Orthorhombic Er3Mn2Ge3 from first principles

The starting structure is that of Tb3Co2Ge3 (Cmcm), with Tb replaced by Er, and Co replaced by Mn.

VASP relaxed the atoms and the lattice in PBE, with PBE PAW potentials (Mn_pv, Ge_d, Er_3), a 520 eV cutoff, Gaussian smearing of 0.1 eV and 7×7×2 k-points along the computed cell's own vectors. The spins are collinear and spin–orbit coupling is left out, so no moment has an orbital part. An atom's moment is the part within a sphere round it, so the atoms' moments needn't add up to the cell's. In a test, such moments on V to Ni lay typically 0.2 to 0.4 μB from measured ordered moments. In a test, a search of spin orders like the one below ended with antiparallel spins for three in four known antiferromagnets, and with parallel ones for seven in eight ferromagnets.

Computing times, on virtual CPUs of a shared Intel Xeon server
Method | k-points | Work | Runs | Total CPU time
PBE (VASP) | 7×7×2 | 1 cell of 16 atoms, relaxed | 10 | 11 h
A total includes any relaxation, mostly from another method's geometry, and further runs for band edges, spin states, other properties or references, whose cells and meshes can differ.

The 4f electrons of Er are frozen in the core, as in Er³⁺, so no computed moment includes theirs. By Hund's rules the free ion has 9 μB, from spin and orbit together, and a crystal's field can lower that. The PBE formation energy is against the pure elements, each relaxed by the same method, and has no fitted corrections. In a test on known compounds, such values lay typically 0.05 eV per atom from measured enthalpies, and over 0.18 in one case of ten. It doesn't show whether the crystal is stable against other compounds.

Net spin moment of the 16-atom cell, without the 4f electrons of Er: PBE gives 0.00 μB
Formation energy: PBE gives −0.624 eV/atom
Volume: PBE gives 19.77 Å³ per atom

In PBE the state given has antiparallel spins that cancel, and no gap or one of under 0.1 eV. Its spins started with sizes of 4 μB on Mn. The crystal was first relaxed from a start with parallel spins, and two other patterns of signs were then tried at that geometry. The lower lay 52 meV per atom of Mn below the first state, so it was relaxed in its turn and is the one given. The first had parallel spins, with a net moment of 11.48 μB for this cell. An order that wasn't tried may lie lower. The relaxation kept the symmetry of the atoms and their starting spins. Any distortions of under 0.02 Å were then averaged out.

The crystal is orthorhombic (Cmcm). Its 16-atom cell in fractional coordinates:
a, b, c = 5.827, 5.827, 13.885 Å; α, β, γ = 90°, 90°, 137.87°
Mn 0.2821 0.7179 0.9154
Mn 0.7179 0.2821 0.0846
Mn 0.2821 0.7179 0.5846
Mn 0.7179 0.2821 0.4154
Ge 0.1622 0.8378 0.75
Ge 0.8378 0.1622 0.25
Ge 0.887 0.113 0.9591
Ge 0.113 0.887 0.0409
Ge 0.887 0.113 0.5409
Ge 0.113 0.887 0.4591
Er 0.5732 0.4268 0.8854
Er 0.4268 0.5732 0.1146
Er 0.5732 0.4268 0.6146
Er 0.4268 0.5732 0.3854
Er 0.8563 0.1437 0.75
Er 0.1437 0.8563 0.25

Spin moments in μB, without the 4f electrons of Er, in the same order of atoms:
PBE: 2.96 −2.96 −2.96 2.96 0.00 0.00 0.00 0.00 0.00 0.00 −0.07 0.07 0.07 −0.07 0.00 0.00